Relaxed structures: Ti2NbAl3

In Ti2NbAl3, every Nb atom was replaced by Mo, Ta or W. Each began in the structure of Ti2NbAl3, and the atoms and the lattice relaxed within its symmetry.

Ti2NbAl3 (Cmmm), relaxed in LDA (GPAW):
{"group": "Cmmm", "cell": {"a": 3.912, "b": 11.766, "c": 4.041}, "sites": [["Al", "2c", 0, 0.5, 0.5], ["Al", "4j", 0, 0.1683, 0.5], ["Nb", "2a", 0, 0, 0], ["Ti", "4i", 0, 0.3332, 0]]}

Ti2NbAl3 (Cmmm), relaxed in r2SCAN+SOC (our DFT code):
{"group": "Cmmm", "cell": {"a": 3.984, "b": 11.964, "c": 4.081}, "sites": [["Al", "2c", 0, 0.5, 0.5], ["Al", "4j", 0, 0.1683, 0.5], ["Nb", "2a", 0, 0, 0], ["Ti", "4i", 0, 0.3333, 0]]}

Ti2NbAl3 (Cmmm), relaxed in rev-vdW-DF2 (CP2K):
{"group": "Cmmm", "cell": {"a": 3.974, "b": 11.937, "c": 4.111}, "sites": [["Al", "2c", 0, 0.5, 0.5], ["Al", "4j", 0, 0.1685, 0.5], ["Nb", "2a", 0, 0, 0], ["Ti", "4i", 0, 0.3334, 0]]}

Ti2MoAl3 (Cmmm), relaxed in N12 (VASP):
{"group": "Cmmm", "cell": {"a": 4.003, "b": 10.997, "c": 4.211}, "sites": [["Al", "2c", 0, 0.5, 0.5], ["Al", "4j", 0, 0.1631, 0.5], ["Mo", "2a", 0, 0, 0], ["Ti", "4i", 0, 0.3411, 0]]}

Ti2MoAl3 (Cmmm), relaxed in LDA (GPAW):
{"group": "Cmmm", "cell": {"a": 4.007, "b": 10.798, "c": 4.149}, "sites": [["Al", "2c", 0, 0.5, 0.5], ["Al", "4j", 0, 0.1648, 0.5], ["Mo", "2a", 0, 0, 0], ["Ti", "4i", 0, 0.3383, 0]]}

Ti2MoAl3 (Cmmm), relaxed in r2SCAN+SOC (our DFT code):
{"group": "Cmmm", "cell": {"a": 4.061, "b": 10.944, "c": 4.212}, "sites": [["Al", "2c", 0, 0.5, 0.5], ["Al", "4j", 0, 0.1642, 0.5], ["Mo", "2a", 0, 0, 0], ["Ti", "4i", 0, 0.3387, 0]]}

Ti2MoAl3 (Cmmm), relaxed in HSE06 (our DFT code):
{"group": "Cmmm", "cell": {"a": 4.088, "b": 10.745, "c": 4.244}, "sites": [["Al", "2c", 0, 0.5, 0.5], ["Al", "4j", 0, 0.1631, 0.5], ["Mo", "2a", 0, 0, 0], ["Ti", "4i", 0, 0.3401, 0]]}

Ti2TaAl3 (Cmmm), relaxed in N12 (VASP):
{"group": "Cmmm", "cell": {"a": 3.962, "b": 11.805, "c": 4.088}, "sites": [["Al", "2c", 0, 0.5, 0.5], ["Al", "4j", 0, 0.1652, 0.5], ["Ta", "2a", 0, 0, 0], ["Ti", "4i", 0, 0.3355, 0]]}

Ti2TaAl3 (Cmmm), relaxed in LDA (GPAW):
{"group": "Cmmm", "cell": {"a": 3.927, "b": 11.738, "c": 4.031}, "sites": [["Al", "2c", 0, 0.5, 0.5], ["Al", "4j", 0, 0.1677, 0.5], ["Ta", "2a", 0, 0, 0], ["Ti", "4i", 0, 0.334, 0]]}

Ti2TaAl3 (Cmmm), relaxed in HSE06 (our DFT code):
{"group": "Cmmm", "cell": {"a": 3.972, "b": 11.94, "c": 4.083}, "sites": [["Al", "2c", 0, 0.5, 0.5], ["Al", "4j", 0, 0.1672, 0.5], ["Ta", "2a", 0, 0, 0], ["Ti", "4i", 0, 0.3336, 0]]}

Ti2WAl3 (Cmmm), relaxed in N12 (VASP):
{"group": "Cmmm", "cell": {"a": 4.01, "b": 11.033, "c": 4.204}, "sites": [["Al", "2c", 0, 0.5, 0.5], ["Al", "4j", 0, 0.1626, 0.5], ["Ti", "4i", 0, 0.3413, 0], ["W", "2a", 0, 0, 0]]}

Ti2WAl3 (Cmmm), relaxed in LDA (GPAW):
{"group": "Cmmm", "cell": {"a": 4.006, "b": 10.861, "c": 4.138}, "sites": [["Al", "2c", 0, 0.5, 0.5], ["Al", "4j", 0, 0.1646, 0.5], ["Ti", "4i", 0, 0.3386, 0], ["W", "2a", 0, 0, 0]]}

Ti2WAl3 (Cmmm), relaxed in r2SCAN+SOC (our DFT code):
{"group": "Cmmm", "cell": {"a": 4.043, "b": 11.098, "c": 4.178}, "sites": [["Al", "2c", 0, 0.5, 0.5], ["Al", "4j", 0, 0.1641, 0.5], ["Ti", "4i", 0, 0.3388, 0], ["W", "2a", 0, 0, 0]]}

Ti2WAl3 (Cmmm), relaxed in HSE06 (our DFT code):
{"group": "Cmmm", "cell": {"a": 4.044, "b": 11.024, "c": 4.194}, "sites": [["Al", "2c", 0, 0.5, 0.5], ["Al", "4j", 0, 0.1636, 0.5], ["Ti", "4i", 0, 0.3388, 0], ["W", "2a", 0, 0, 0]]}

Ti2WAl3 (Cmmm), relaxed in rev-vdW-DF2 (CP2K):
{"group": "Cmmm", "cell": {"a": 4.057, "b": 11.057, "c": 4.197}, "sites": [["Al", "2c", 0, 0.5, 0.5], ["Al", "4j", 0, 0.1645, 0.5], ["Ti", "4i", 0, 0.3389, 0], ["W", "2a", 0, 0, 0]]}
